Orthorhombic BaSrVO4 from first principles

The starting structure is that of Ba2CrO4 (Pna21), with Cr replaced by V, and the Ba on one of its sites replaced by Sr.

Method
VASP relaxed the atoms and the lattice in PBE+U, with PBE PAW potentials (O, V_pv, Sr_sv, Ba_sv_GW), a 520 eV cutoff, Gaussian smearing of 0.05 eV, U = 3.25 eV on V d and 3×2×4 k-points along the computed cell's own vectors. r2SCAN was run once at that geometry, with no U, from the same starting spins. The spins are collinear and spin–orbit coupling is left out, so no moment has an orbital part. An atom's moment is the part within a sphere round it, so the atoms' moments needn't add up to the cell's. In a test, such moments on V to Ni lay typically 0.2 to 0.4 μB from measured ordered moments. In a test, a search of spin orders like the one below ended with antiparallel spins for three in four known antiferromagnets, and with parallel ones for seven in eight ferromagnets.

Computing times, on virtual CPUs of a shared server
Method | k-points | Work | Runs | Total CPU time
PBE+U (VASP) | 3×2×4 | 1 cell of 28 atoms, relaxed | 7 | 9.3 h
r2SCAN (VASP) | 3×2×4 | 1 cell of 28 atoms, fixed geometry | 1 | 2.2 h
A total includes any relaxation, mostly from another method's geometry, and further runs for band edges, spin states, other properties or references, whose cells and meshes can differ.

The atoms moved far, or the cell changed much in shape, as it relaxed. So its bonds may not be those of the starting structure. The PBE+U formation energy is against the pure elements, each relaxed by the same method but with no U on V. It includes the fitted corrections of Wang et al. (2021) that the Materials Project uses: −0.687 eV for each O and −1.700 eV for each V. In a test on known compounds, such values lay typically 0.05 eV per atom from measured enthalpies, and over 0.18 in one case of ten. It doesn't show whether the crystal is stable against other compounds.

Structure
The crystal is orthorhombic, Pna21 (No. 33), with a = 7.345 Å, b = 10.368 Å, c = 6.000 Å. These and the sites are of the conventional cell, and the computed one has 28 atoms.

Element | Site | Position | Spin moment in PBE+U (μB) | Spin moment in r2SCAN (μB)
O | 4a | 0.2507, 0.3036, 0.4777 | −0.02 | −0.02
O | 4a | 0.2134, 0.3198, 0.0141 | 0.00 | 0.01
O | 4a | 0.0051, 0.0274, 0.1132 | −0.02 | −0.02
O | 4a | 0.1522, 0.5590, 0.2810 | 0.00 | 0.02
V | 4a | 0.2976, 0.4152, 0.2487 | 0.96 | 0.91
Sr | 4a | 0.0057, 0.2060, 0.7663 | 0.00 | 0.00
Ba | 4a | 0.3266, 0.0764, 0.2571 | 0.00 | 0.00

Results
Net spin moment of the 28-atom cell: PBE+U gives 4.00 μB, r2SCAN gives 4.00 μB
Formation energy: PBE+U gives −2.985 eV/atom
Volume: PBE+U gives 16.32 Å³ per atom

In PBE+U the state given has parallel spins, and a gap at the computed k-points. Its spins started with sizes of 3 μB on V. The crystal was first relaxed from a start with parallel spins, and two other patterns of signs were then tried at that geometry. The first state is the one given. The nearest other had antiparallel spins that cancel, and lay within 1 meV per atom of V of it, above or below. So small a difference leaves the true order open. The relaxation kept the symmetry of the atoms and their starting spins. Any distortions of under 0.02 Å were then averaged out.